Computed properties of La4SnSe3 (I4/mmm)

The starting structure is a calculated one from the Alexandria database (agm002355280).

The geometry is from r2SCAN (our DFT code, 500 eV cutoff) under symmetry constraints. Single-point runs followed with the hybrid HSE06 (our DFT code). Values from PBEsol (our DFT code) follow a separate relaxation.

Computing times, on virtual CPUs of a shared AMD EPYC server
Method | k-points | One run
r2SCAN (our DFT code) | 9×9×9 | 72 s on 2 CPUs
r2SCAN (VASP) | 9×9×9 | not given
PBEsol (our DFT code) | 9×9×9 | 81 s on 1 CPU
r2SCAN+SOC (our DFT code) | 9×9×9 | 2.4 min on 4 CPUs
HSE06 (our DFT code) | 9×9×9 | 90 s on 16 CPUs
HISS (our DFT code) | 9×9×9 | 99 s on 16 CPUs
One run is the wall time to compute the 8-atom cell from scratch, at fixed geometry with those k-points, plus any analysis of its bands, orbitals and charges, which differs between methods.

HSE06 tends to make a metal's bands too wide and its moments too large, so a GGA is often nearer to measurement. The density of states is a broadened average over interpolated bands, and can be 20% or more from the value at the Fermi level itself.

The crystal is tetragonal (I4/mmm). Its primitive cell in JSON:
{"lattice_angstrom": [[-3.1232, 3.1232, 6.2462], [3.1232, -3.1232, 6.2462], [3.1232, 3.1232, -6.2462]], "species": ["Se", "Se", "Se", "Sn", "La", "La", "La", "La"], "fractional": [[0.5, 0.5, 0.0], [0.75, 0.25, 0.5], [0.25, 0.75, 0.5], [0.0, 0.0, 0.0], [0.5, 0.0, 0.5], [0.0, 0.5, 0.5], [0.2536, 0.2536, 0.0], [0.7464, 0.7464, 0.0]]}

Property | Method and value
Formation energy (eV/atom) | r2SCAN gives −1.950, PBEsol gives −1.718
Volume per atom (Å³) | r2SCAN gives 30.46, PBEsol gives 29.05
Bulk modulus (GPa) | PBEsol gives 68
Density of states at E_F (states/eV per atom) | r2SCAN gives 0.44, HSE06 gives 0.35, PBEsol gives 0.45
Shear modulus (GPa) | PBEsol gives 35
Debye temperature from elasticity (K) | PBEsol gives 251

It has no band gap in r2SCAN. It has none in HSE06 or HISS either.

At 0 K, PBEsol finds no imaginary vibration at the zone centre.